Computed properties of Al2TeS2 (Cc)

This crystal was derived from Al2Te3 (Cc) by replacing 66.7% of the Te by S in an ordered pattern.

Method
Structure relaxed by r2SCAN in our DFT code. Also run on that structure: the hybrid HSE06 (VASP). Relaxed separately: PBEsol (our DFT code).

Computing times, on virtual CPUs of a shared AMD EPYC server
Method | k-points | One run
r2SCAN (our DFT code) | 5×5×4 | 89 s on 1 CPU
PBEsol (our DFT code) | 5×5×4 | 48 s on 1 CPU
r2SCAN+D3(BJ) (our DFT code) | 5×5×4 | 54 s on 1 CPU
TASK (VASP) | 5×5×4 | not given
DD-RSH-CAM (our DFT code) | 3×3×2 | 59 s on 1 CPU
HSE06 (VASP) | 3×3×2 | not given
One run is the wall time to compute the 10-atom cell from scratch, at fixed geometry with those k-points, plus any analysis of its bands, orbitals and charges, which differs between methods. One run of DD-RSH-CAM (our DFT code) leaves out the run for its permittivity.

Spin-orbit coupling is left out of the properties listed below, though the crystal holds Te. The formation energy's elemental references include the S8 molecule.

Structure
The crystal is monoclinic (Cc). Its primitive cell in extended XYZ format, in Å:
10
Lattice="3.4128 -5.914 -0.0025 3.4128 5.914 -0.0025 -2.1626 0 6.1265" pbc="T T T"
Al 3.531 -4.921 0.063
Al 2.45 4.921 3.126
Al 2.472 -3.046 3.127
Al 3.554 3.046 0.064
Te 3.558 -1.018 2.094
Te 2.477 1.018 5.157
S 2.577 -3.108 5.434
S 3.659 3.108 2.37
S 0.091 0.935 2.379
S -0.99 -0.935 5.442

Al has 3 S at 2.31 to 2.36 and 1 Te at 2.52 Å.

Properties
Band gap (eV): r2SCAN gives 1.65, HSE06 gives 2.06, PBEsol gives 1.09
Formation energy (eV/atom): r2SCAN gives −0.974, PBEsol gives −0.794
Volume per atom (Å³): r2SCAN gives 24.72, PBEsol gives 23.92
Mean static permittivity: r2SCAN gives 8.6
Bulk modulus (GPa): PBEsol gives 37
Harmonic-mean electron mass (m_e): r2SCAN gives 0.432, PBEsol gives 0.404

In r2SCAN the gap is direct; the valence edge is mainly Te p.

Stability
At 0 K, r2SCAN finds no imaginary vibration at the zone centre. Its r2SCAN energy of mixing from Al2Te3 and Al2S3 in the Cc structure is +52 meV/atom.